Trigonal Y2MgP2Br2 from first principles

This crystal was modelled from Y2CdP2Br2 (R3m; itself made from Y2CdS4 by substitution) by replacing Cd by Mg.

r2SCAN: meta-GGA DFT (VASP), gave the structure
PBE: plane-wave DFT (GPAW), relaxed for itself
PET-OMat-S: machine-learned potential, relaxed for itself

Computing times, on virtual CPUs of a shared server
Method | k-points | One run
r2SCAN (VASP) | 5×5×5 | not given
r2SCAN (GPAW) | 5×5×5 | 33 min on 8 CPUs
PBE (GPAW) | 5×5×5 | 5.1 min on 8 CPUs
TPSS (VASP) | 5×5×5 | not given
PET-OMat-S | n/a | under 1 s on 1 CPU
One run is the wall time to compute the 14-atom cell from scratch, at fixed geometry with those k-points, plus any analysis of its bands, orbitals and charges, which differs between methods.

The formation energy's elemental references include the Br2 molecule and orthorhombic P.

The crystal is trigonal (R3m). Its primitive cell in POSCAR format:
Y2MgP2Br2
1.0
-4.1018 -2.3682 -6.8946
0 4.7364 -6.8946
4.1018 -2.3682 -6.8946
P Br Y Mg
4 4 4 2
Direct
0.1373 0.1373 0.1373
0.6136 0.6136 0.1406
0.1406 0.6136 0.6136
0.6136 0.1406 0.6136
0.1226 0.6246 0.1226
0.6246 0.1226 0.1226
0.6196 0.6196 0.6196
0.1226 0.1226 0.6246
0.3623 0.3623 0.8492
0.8492 0.3623 0.3623
0.3623 0.8492 0.3623
0.3839 0.3839 0.3839
0.7766 0.7766 0.7766
0.021 0.021 0.021

Property | r2SCAN | PBE | PET-OMat-S
Band gap (eV) | 1.60 | 1.24 | n/a
Formation energy (eV/atom) | −1.534 | −1.329 | −1.330
Volume per atom (Å³) | 28.70 | 29.13 | 29.10
Bulk modulus (GPa) | n/a | n/a | 34
Harmonic-mean electron mass (m_e) | 0.427 | 0.382 | n/a
Harmonic-mean hole mass (m_e) | 1.71 | 1.78 | n/a

In r2SCAN the gap is indirect; the valence edge is mainly P p and Y d; the conduction edge is mainly Y d and Mg s.

At 0 K, PET-OMat-S finds no imaginary vibration at the zone centre.